Relaxed structures: MgZn3O4

In MgZn3O4, every Zn atom was replaced by Cd or Hg. Each began in the structure of MgZn3O4, and the atoms and the lattice relaxed within its symmetry.

MgZn3O4 (I4/mmm), relaxed in r2SCAN (VASP):
{"group": "I4/mmm", "cell": {"a": 4.254, "c": 8.537}, "sites": [["Mg", "2b", 0, 0, 0.5], ["O", "4c", 0, 0.5, 0], ["O", "4e", 0, 0, 0.2541], ["Zn", "2a", 0, 0, 0], ["Zn", "4d", 0, 0.5, 0.25]]}

MgZn3O4 (I4/mmm), relaxed in PBEsol (VASP):
{"group": "I4/mmm", "cell": {"a": 4.257, "c": 8.527}, "sites": [["Mg", "2b", 0, 0, 0.5], ["O", "4c", 0, 0.5, 0], ["O", "4e", 0, 0, 0.2531], ["Zn", "2a", 0, 0, 0], ["Zn", "4d", 0, 0.5, 0.25]]}

MgCd3O4 (I4/mmm), relaxed in r2SCAN (VASP):
{"group": "I4/mmm", "cell": {"a": 4.609, "c": 9.319}, "sites": [["Cd", "2a", 0, 0, 0], ["Cd", "4d", 0, 0.5, 0.25], ["Mg", "2b", 0, 0, 0.5], ["O", "4c", 0, 0.5, 0], ["O", "4e", 0, 0, 0.2757]]}

MgCd3O4 (I4/mmm), relaxed in PBEsol (VASP):
{"group": "I4/mmm", "cell": {"a": 4.597, "c": 9.298}, "sites": [["Cd", "2a", 0, 0, 0], ["Cd", "4d", 0, 0.5, 0.25], ["Mg", "2b", 0, 0, 0.5], ["O", "4c", 0, 0.5, 0], ["O", "4e", 0, 0, 0.2744]]}

MgHg3O4 (I4/mmm), unstable to distortion according to a learned potential, relaxed in PBEsol (VASP):
{"group": "I4/mmm", "cell": {"a": 4.543, "c": 10.409}, "sites": [["Hg", "2a", 0, 0, 0], ["Hg", "4d", 0, 0.5, 0.25], ["Mg", "2b", 0, 0, 0.5], ["O", "4c", 0, 0.5, 0], ["O", "4e", 0, 0, 0.3019]]}
